BaCaAg (Cmcm)

This crystal was built from SrCaAg (Cmcm) by replacing Sr by Ba.

Structure relaxed by r2SCAN in the program VASP. Also run on that structure: optPBE-vdW (VASP). Relaxed separately: PBEsol (VASP) and the machine-learned potential MACE-MPA-0.

Computing times, on virtual CPUs of a shared Intel Xeon server
Method | k-points | One run
r2SCAN (VASP) | 9×6×9 | not given
r2SCAN (GPAW) | 9×6×9 | 10 min on 8 CPUs
PBEsol (VASP) | 9×6×9 | not given
optPBE-vdW (VASP) | 9×6×9 | not given
MACE-MPA-0 | n/a | under 1 s on 1 CPU
One run is the wall time to compute the 6-atom cell from scratch, at fixed geometry with those k-points, plus any analysis of its bands, orbitals and charges, which differs between methods.

optPBE-vdW is a nonlocal van der Waals functional whose exchange was fitted to molecular dimers. The density of states is a broadened average over interpolated bands, and can be 20% or more from the value at the Fermi level itself.

The crystal is orthorhombic (Cmcm). Its primitive cell in fractional coordinates:
a, b, c = 3.976, 6.037, 9.487 Å; α, β, γ = 90°, 77.9°, 90°
Ca 0.7883 0.75 0.4233
Ca 0.2117 0.25 0.5767
Ba 0.0729 0.75 0.8541
Ba 0.9271 0.25 0.1459
Ag 0.4178 0.75 0.1645
Ag 0.5822 0.25 0.8355

At 0 K, MACE-MPA-0 finds no imaginary vibration in a supercell of 48 atoms.

Property | r2SCAN | PBEsol | MACE-MPA-0 | optPBE-vdW
Formation energy (eV/atom) | −0.153 | −0.138 | −0.166 | n/a
Volume per atom (Å³) | 37.11 | 34.88 | 37.71 | n/a
Bulk modulus (GPa) | n/a | n/a | 19 | n/a
Density of states within 0.4 eV of E_F (states/eV per atom) | 0.91 | 0.95 | n/a | 0.99

It has no band gap in r2SCAN.